Tetragonal Cr6RuCoN2 from first principles

Cr6RuCoN2 was derived from Cr6RuIrN2 (P4/mmm; itself made from Cr3IrN by substitution) by replacing Ir by Co.

How was it computed?
Structure relaxed by PBE in the program VASP. Relaxed separately: the machine-learned potential SevenNet-l3i5.

Computing times, on virtual CPUs of a shared server
Method | k-points | One run
PBE (VASP) | 8×8×4 | 3.6 min on 12 CPUs
SevenNet-l3i5 | n/a | 1 s on 1 CPU
One run is the wall time to compute the 10-atom cell from scratch, at fixed geometry with those k-points, plus any analysis of its bands, orbitals and charges, which differs between methods.

A machine-learned potential finds that this structure, once disturbed, distorts and gains at least 15 meV per atom. The density of states is a broadened average over interpolated bands, and can be 20% or more from the value at the Fermi level itself. The spins were started parallel, and another order may lie lower.

Where are the atoms?
The crystal is tetragonal (P4/mmm). Its primitive cell in extended XYZ format, in Å:
10
Lattice="-3.7833 0 0 0 -3.7833 0 0 0 7.5545" pbc="T T T"
N -1.892 -1.892 1.882
N -1.892 -1.892 5.672
Cr -1.892 0 1.871
Cr -1.892 -1.892 0
Cr 0 -1.892 1.871
Cr -1.892 0 5.683
Cr -1.892 -1.892 3.777
Cr 0 -1.892 5.683
Ru 0 0 3.777
Co 0 0 0

What does the calculation predict?
Property | PBE | SevenNet-l3i5
Formation energy (eV/atom) | −0.144 | −0.205
Spin moment per atom (μB) | 0.13 | n/a
Volume per atom (Å³) | 10.81 | 10.75
Bulk modulus (GPa) | n/a | 281
Density of states at E_F (states/eV per atom) | 1.33 | n/a

It has no band gap in PBE, and the states at the Fermi level are mainly Cr d.

What is known of its stability?
At 0 K, SevenNet-l3i5 finds it unstable, with imaginary vibration at the zone centre (down to 89i cm⁻¹).